Crystal record: Cu8LiZn5 (C2/m)

Cu8LiZn5 was built from Cu4Zn3 (Immm) by replacing 16.7% of the Zn by Li in an ordered pattern.

How was it computed?
r2SCAN: meta-GGA DFT (our DFT code), gave the structure
HSE06: hybrid DFT (our DFT code), at the r2SCAN geometry
PBEsol: plane-wave DFT (our DFT code), relaxed for itself
PET-MAD-S 1.6: machine-learned potential, relaxed for itself

Computing times, on virtual CPUs of a shared AMD EPYC server
Method | k-points | One run
r2SCAN (our DFT code) | 8×8×8 | 2.2 min on 2 CPUs
r2SCAN (VASP) | 8×8×8 | not given
PBEsol (our DFT code) | 8×8×8 | 1.7 min on 2 CPUs
r2SCAN+D3(BJ) (our DFT code) | 8×8×8 | 78 s on 2 CPUs
HSE06 (our DFT code) | 8×8×8 | 82 s on 16 CPUs
PET-MAD-S 1.6 | n/a | under 1 s on 1 CPU
One run is the wall time to compute the 14-atom cell from scratch, at fixed geometry with those k-points, plus any analysis of its bands, orbitals and charges, which differs between methods.

HSE06 tends to make a metal's bands too wide and its moments too large, so a GGA is often nearer to measurement. The density of states is a broadened average over interpolated bands, and can be 20% or more from the value at the Fermi level itself.

Where are the atoms?
The crystal is monoclinic (C2/m). Its primitive cell in fractional coordinates:
a, b, c = 4.424, 4.42, 9.409 Å; α, β, γ = 86.05°, 103.6°, 107.04°
Cu 0.2147 0.5 0.4294
Cu 0.714 0 0.428
Cu 0.286 0 0.572
Cu 0.7853 0.5 0.5706
Cu 0.0716 0.5 0.1432
Cu 0.5714 0 0.1429
Cu 0.4286 0 0.8571
Cu 0.9284 0.5 0.8568
Li 0 0 0
Zn 0.5 0.5 0
Zn 0.3559 0.5 0.7117
Zn 0.8551 0 0.7101
Zn 0.1449 0 0.2899
Zn 0.6441 0.5 0.2883

What does the calculation predict?
Property | r2SCAN | HSE06 | PBEsol | PET-MAD-S 1.6
Formation energy (eV/atom) | −0.092 | n/a | −0.094 | −0.117
Volume per atom (Å³) | 12.21 | n/a | 12.06 | 12.22
Bulk modulus (GPa) | n/a | n/a | 129 | 111
Density of states within 0.4 eV of E_F (states/eV per atom) | 0.26 | 0.21 | 0.27 | n/a
Shear modulus (GPa) | n/a | n/a | 43 | 52
Debye temperature from elasticity (K) | n/a | n/a | 331 | 364

It has no band gap in r2SCAN. It has none in HSE06 either.

What is known of its stability?
At 0 K, PBEsol finds no imaginary vibration at the zone centre. Its r2SCAN energy of mixing from Cu4Zn3 and Cu4Li3 in the Immm structure is −20 meV/atom.